Relaxed structures: BaPtBi

In BaPtBi at 2 GPa, every Ba atom was replaced by Ca, Sr, La or Eu. Each began in the structure of BaPtBi, and the atoms and the lattice relaxed at 2 GPa within its symmetry.

BaPtBi (P-6m2), at 2 GPa, relaxed in PBEsol (VASP) (doubtful):
{"group": "P-6m2", "cell": {"a": 4.683, "c": 4.579}, "sites": [["Ba", "1a", 0, 0, 0], ["Bi", "1f", "2/3", "1/3", 0.5], ["Pt", "1d", "1/3", "2/3", 0.5]]}

BaPtBi (P-6m2), at 2 GPa, relaxed in WC (GPAW):
{"group": "P-6m2", "cell": {"a": 4.682, "c": 4.642}, "sites": [["Ba", "1a", 0, 0, 0], ["Bi", "1f", "2/3", "1/3", 0.5], ["Pt", "1d", "1/3", "2/3", 0.5]]}

BaPtBi (P-6m2), at 2 GPa, relaxed in r2SCAN (VASP):
{"group": "P-6m2", "cell": {"a": 4.7, "c": 4.747}, "sites": [["Ba", "1a", 0, 0, 0], ["Bi", "1f", "2/3", "1/3", 0.5], ["Pt", "1d", "1/3", "2/3", 0.5]]}

CaPtBi (P-6m2), at 2 GPa, relaxed in PBEsol (VASP):
{"group": "P-6m2", "cell": {"a": 4.699, "c": 3.572}, "sites": [["Bi", "1f", "2/3", "1/3", 0.5], ["Ca", "1a", 0, 0, 0], ["Pt", "1d", "1/3", "2/3", 0.5]]}

CaPtBi (P-6m2), at 2 GPa, relaxed in r2SCAN (VASP):
{"group": "P-6m2", "cell": {"a": 4.712, "c": 3.696}, "sites": [["Bi", "1f", "2/3", "1/3", 0.5], ["Ca", "1a", 0, 0, 0], ["Pt", "1d", "1/3", "2/3", 0.5]]}

SrPtBi (P-6m2), at 2 GPa, relaxed in PBEsol (VASP):
{"group": "P-6m2", "cell": {"a": 4.712, "c": 4.004}, "sites": [["Bi", "1f", "2/3", "1/3", 0.5], ["Pt", "1d", "1/3", "2/3", 0.5], ["Sr", "1a", 0, 0, 0]]}

SrPtBi (P-6m2), at 2 GPa, relaxed in r2SCAN (VASP):
{"group": "P-6m2", "cell": {"a": 4.712, "c": 4.194}, "sites": [["Bi", "1f", "2/3", "1/3", 0.5], ["Pt", "1d", "1/3", "2/3", 0.5], ["Sr", "1a", 0, 0, 0]]}

LaPtBi (P-6m2), at 2 GPa, relaxed in PBEsol (VASP):
{"group": "P-6m2", "cell": {"a": 4.653, "c": 4.026}, "sites": [["Bi", "1f", "2/3", "1/3", 0.5], ["La", "1a", 0, 0, 0], ["Pt", "1d", "1/3", "2/3", 0.5]]}

LaPtBi (P-6m2), at 2 GPa, relaxed in WC (GPAW):
{"group": "P-6m2", "cell": {"a": 4.659, "c": 4.051}, "sites": [["Bi", "1f", "2/3", "1/3", 0.5], ["La", "1a", 0, 0, 0], ["Pt", "1d", "1/3", "2/3", 0.5]]}

LaPtBi (P-6m2), at 2 GPa, relaxed in r2SCAN (VASP):
{"group": "P-6m2", "cell": {"a": 4.67, "c": 4.175}, "sites": [["Bi", "1f", "2/3", "1/3", 0.5], ["La", "1a", 0, 0, 0], ["Pt", "1d", "1/3", "2/3", 0.5]]}

EuPtBi (P-6m2), at 2 GPa, spin-polarized, relaxed in PBEsol (VASP):
{"group": "P-6m2", "cell": {"a": 4.726, "c": 3.65}, "sites": [["Bi", "1f", "2/3", "1/3", 0.5], ["Eu", "1a", 0, 0, 0], ["Pt", "1d", "1/3", "2/3", 0.5]]}
